Relaxed structures: InGaAlAs3

In InGaAlAs3, every Ga atom was replaced by B, Sc or Sb. Each began in the structure of InGaAlAs3, and the atoms and the lattice relaxed within its symmetry.

InSbAlAs3 (Imm2), held on the lattice of InGaAlAs3, relaxed in PBEsol (Quantum ESPRESSO):
{"group": "Imm2", "cell": {"a": 4.103, "b": 4.11, "c": 17.432}, "sites": [["Al", "2b", 0, 0.5, 0.329], ["As", "2a", 0, 0, 0.2609], ["As", "2a", 0, 0, 0.5907], ["As", "2a", 0, 0, 0.8981], ["In", "2b", 0, 0.5, 0.6761], ["Sb", "2b", 0, 0.5, 0.9952]]}
